Trigonal Fe3PtSi4 from first principles

This crystal was derived from Fe3CoSi4 (R3) by replacing Co by Ir, then replacing Ir by Pt.

Method
The geometry is from r2SCAN (our DFT code, 500 eV cutoff) under symmetry constraints. Values from the hybrid HSE06 (our DFT code), PBEsol (our DFT code) and the machine-learned potential PET-OMat-S follow a separate relaxation.

Computing times, on virtual CPUs of a shared AMD EPYC server
Method | k-points | One run
r2SCAN (our DFT code) | 9×9×9 | 4.3 min on 1 CPU
r2SCAN (VASP) | 9×9×9 | not given
PBEsol (our DFT code) | 9×9×9 | 2.4 min on 1 CPU
rMS-RPBEl (VASP) | 9×9×9 | not given
LAK (VASP) | 9×9×9 | not given
HSE06 (our DFT code) | 9×9×9 | 98 s on 16 CPUs
PET-OMat-S | n/a | under 1 s on 1 CPU
PBEsol+DMFT (w2dynamics) | 8×8×8 | not given
One run is the wall time to compute the 8-atom cell from scratch, at fixed geometry with those k-points, plus any analysis of its bands, orbitals and charges, which differs between methods. DMFT's k-points and times are for primitive cells, which can have fewer atoms, and one run covers its bands and all the iterations of its loop.

Bulk Fe3PtSi4 was computed with parallel spins. At its relaxed geometry under PBEsol, the lower of two antiparallel starts ends about 25 meV per magnetic atom higher, and no other order was tried.

Properties
Property | r2SCAN | HSE06 | PBEsol | PET-OMat-S
Formation energy (eV/atom) | −0.309 | −0.172 | −0.590 | −0.475
Spin moment per atom (μB) | 0.26 | 0.27 | 0.25 | n/a
Volume per atom (Å³) | 11.67 | 11.62 | 11.59 | 11.86
Bulk modulus (GPa) | n/a | n/a | n/a | 188

It has no band gap in r2SCAN. It has none in HSE06 either. Dynamical mean-field theory (PBEsol+DMFT in w2dynamics; U = 6.6 eV and J = 0.82 eV on Fe d) describes the paramagnet at 600 K. Such results depend on U and J. The paramagnet is a metal whose quasiparticles are damped, so its mass enhancement is rough. It has a mass enhancement of 1.8 and no large unscreened d moment.

Stability
At 0 K, PET-OMat-S finds no imaginary vibration in a supercell of 64 atoms.

Structure
The crystal is trigonal (R3). Its primitive cell in extended XYZ format, in Å:
8
Lattice="0 -3.6938 2.6327 3.1989 1.8469 2.6327 -3.1989 1.8469 2.6327" pbc="T T T"
Si 0 0 1.615
Si 2.265 -0.569 3.496
Si -0.64 2.246 3.496
Si -1.625 -1.677 3.496
Fe 1.584 1.757 2.623
Fe -2.313 0.493 2.623
Fe 0.729 -2.25 2.623
Pt 0 0 4.056